Relaxed structures: Mg3Zn2O5

A uniaxial stress strained Mg3Zn2O5 along [001]. Positive strain is tensile. Indices refer to the conventional cell of the ordered crystal (C2/m). On the cubic axes of the simpler crystal in which Mg and Zn aren't told apart, [001] is of the type <111>. The atoms and the rest of the lattice relaxed, so that the only stress is the imposed one.

Mg3Zn2O5 (C2/m), -3% uniaxial strain along [001], relaxed in PBEsol (VASP):
{"group": "C2/m", "cell": {"a": 9.925, "b": 3.019, "c": 7.109, "beta": 118.6}, "sites": [["Mg", "2b", 0, 0.5, 0], ["Mg", "4i", 0.1968, 0.5, 0.7973], ["O", "2d", 0, 0.5, 0.5], ["O", "4i", 0.102, 0, 0.9039], ["O", "4i", 0.2012, 0.5, 0.2955], ["Zn", "4i", 0.1009, 0, 0.3977]]}

Mg3Zn2O5 (C2/m), -1.5% uniaxial strain along [001], relaxed in PBEsol (VASP):
{"group": "C2/m", "cell": {"a": 9.932, "b": 3.008, "c": 7.219, "beta": 119.07}, "sites": [["Mg", "2b", 0, 0.5, 0], ["Mg", "4i", 0.1964, 0.5, 0.7974], ["O", "2d", 0, 0.5, 0.5], ["O", "4i", 0.1018, 0, 0.9038], ["O", "4i", 0.2013, 0.5, 0.2953], ["Zn", "4i", 0.1012, 0, 0.3979]]}

Mg3Zn2O5 (C2/m), +1.5% uniaxial strain along [001], relaxed in PBEsol (VASP):
{"group": "C2/m", "cell": {"a": 9.954, "b": 2.988, "c": 7.438, "beta": 119.97}, "sites": [["Mg", "2b", 0, 0.5, 0], ["Mg", "4i", 0.1958, 0.5, 0.7975], ["O", "2d", 0, 0.5, 0.5], ["O", "4i", 0.1015, 0, 0.9035], ["O", "4i", 0.2015, 0.5, 0.2949], ["Zn", "4i", 0.1018, 0, 0.3982]]}

Mg3Zn2O5 (C2/m), +3% uniaxial strain along [001], relaxed in PBEsol (VASP):
{"group": "C2/m", "cell": {"a": 9.969, "b": 2.98, "c": 7.548, "beta": 120.41}, "sites": [["Mg", "2b", 0, 0.5, 0], ["Mg", "4i", 0.1954, 0.5, 0.7975], ["O", "2d", 0, 0.5, 0.5], ["O", "4i", 0.1013, 0, 0.9034], ["O", "4i", 0.2016, 0.5, 0.2947], ["Zn", "4i", 0.1021, 0, 0.3985]]}

Mg3Zn2O5 (C2/m), +3% uniaxial strain along [001], other dimensions held, relaxed in PBEsol (VASP):
{"group": "C2/m", "cell": {"a": 10.015, "b": 2.998, "c": 7.548, "beta": 120.25}, "sites": [["Mg", "2b", 0, 0.5, 0], ["Mg", "4i", 0.1955, 0.5, 0.7973], ["O", "2d", 0, 0.5, 0.5], ["O", "4i", 0.1013, 0, 0.9033], ["O", "4i", 0.2016, 0.5, 0.2951], ["Zn", "4i", 0.102, 0, 0.3985]]}
